W2GeSiTe8 (Pmmm)

W2GeSiTe8 was modelled from Sn2GeSiO8 (Pmmm; itself made from SnO2 by substitution) by replacing O by Te, then replacing Sn by W.

r2SCAN: meta-GGA DFT (VASP), gave the structure
PBE: plane-wave DFT (VASP), relaxed for itself
PET-OMAD-S: machine-learned potential, relaxed for itself

Computing times, on virtual CPUs of a shared server
Method | k-points | One run
r2SCAN (VASP) | 8×4×4 | not given
r2SCAN (GPAW) | 8×4×4 | 3.9 min on 8 CPUs
PBE (VASP) | 8×4×4 | not given
r2SCAN+rVV10 (VASP) | 8×4×4 | not given
PET-OMAD-S | n/a | under 1 s on 1 CPU
One run is the wall time to compute the 12-atom cell from scratch, at fixed geometry with those k-points, plus any analysis of its bands, orbitals and charges, which differs between methods.

A machine-learned potential finds that this structure, once disturbed, distorts and gains at least 144 meV per atom. The density of states is a broadened average over interpolated bands, and can be 20% or more from the value at the Fermi level itself.

The crystal is orthorhombic (Pmmm). Its primitive cell in JSON:
{"lattice_angstrom": [[0.0, 0.0, -4.1529], [0.0, 9.0586, 0.0], [9.143, 0.0, 0.0]], "species": ["Te", "Te", "Te", "Te", "Te", "Te", "Te", "Te", "Si", "Ge", "W", "W"], "fractional": [[0.5, 0.7092, 0.5], [0.5, 0.2908, 0.5], [0.0, 0.0, 0.7051], [0.0, 0.0, 0.2949], [0.5, 0.1957, 0.0], [0.5, 0.8043, 0.0], [0.0, 0.5, 0.1862], [0.0, 0.5, 0.8138], [0.5, 0.0, 0.5], [0.0, 0.5, 0.5], [0.0, 0.0, 0.0], [0.5, 0.5, 0.0]]}

Property | r2SCAN | PBE | PET-OMAD-S
Formation energy (eV/atom) | 0.302 | 0.295 | 0.282
Volume per atom (Å³) | 28.66 | 29.18 | 27.82
Density of states within 0.4 eV of E_F (states/eV per atom) | 0.80 | 0.88 | n/a

It has no band gap in r2SCAN, and the states at the Fermi level are mainly W d and Te p.

At 0 K, PET-OMAD-S finds it unstable, with imaginary vibration at the zone centre (down to 61i cm⁻¹). In r2SCAN it is unstable against its elements.